Computed properties of Ru2SiGe (R-3m)

This crystal was modelled from RuSi (Pm-3m) by making a 2 + 2 superlattice of Si and Ge (111) planes.

The geometry is from r2SCAN (VASP, 500 eV cutoff) under symmetry constraints. Values from PBEsol (VASP) and the machine-learned potential PET-MAD-S 1.6 follow a separate relaxation.

Computing times, on virtual CPUs of a shared Intel Xeon server
Method | k-points | One run
r2SCAN (VASP) | 10×10×10 | 3 min on 4 CPUs
PBEsol (VASP) | 10×10×10 | 2.4 min on 2 CPUs
rSCAN (VASP) | 10×10×10 | 5.6 min on 1 CPU
PET-MAD-S 1.6 | n/a | under 1 s on 1 CPU
One run is the wall time to compute the 8-atom cell from scratch, at fixed geometry with those k-points, plus any analysis of its bands, orbitals and charges, which differs between methods.

The density of states is a broadened average over interpolated bands, and can be 20% or more from the value at the Fermi level itself.

The crystal is trigonal (R-3m). Its primitive cell in extended XYZ format, in Å:
8
Lattice="2.0917 -3.6229 0 -2.0917 -3.6229 0 -2.0917 -1.2076 -6.8778" pbc="T T T"
Ge -2.092 -6.038 -6.042
Ge 0 -4.83 -4.274
Si -2.092 -3.623 -2.548
Si 0 -2.415 -0.891
Ru -2.092 -3.623 -0.068
Ru -2.092 -3.623 -5.158
Ru 0 -2.415 -3.371
Ru 0 -4.83 -1.719

Property | Method and value
Formation energy (eV/atom) | r2SCAN gives −0.421, PBEsol gives −0.495, PET-MAD-S 1.6 gives −0.433
Volume per atom (Å³) | r2SCAN gives 13.03, PBEsol gives 12.92, PET-MAD-S 1.6 gives 13.00
Bulk modulus (GPa) | PET-MAD-S 1.6 gives 215
Density of states within 0.4 eV of E_F (states/eV per atom) | r2SCAN gives 0.17, PBEsol gives 0.20

It has no band gap in r2SCAN, and the states at the Fermi level are mainly Ru d.

At 0 K, PET-MAD-S 1.6 finds no imaginary vibration in a supercell of 32 atoms.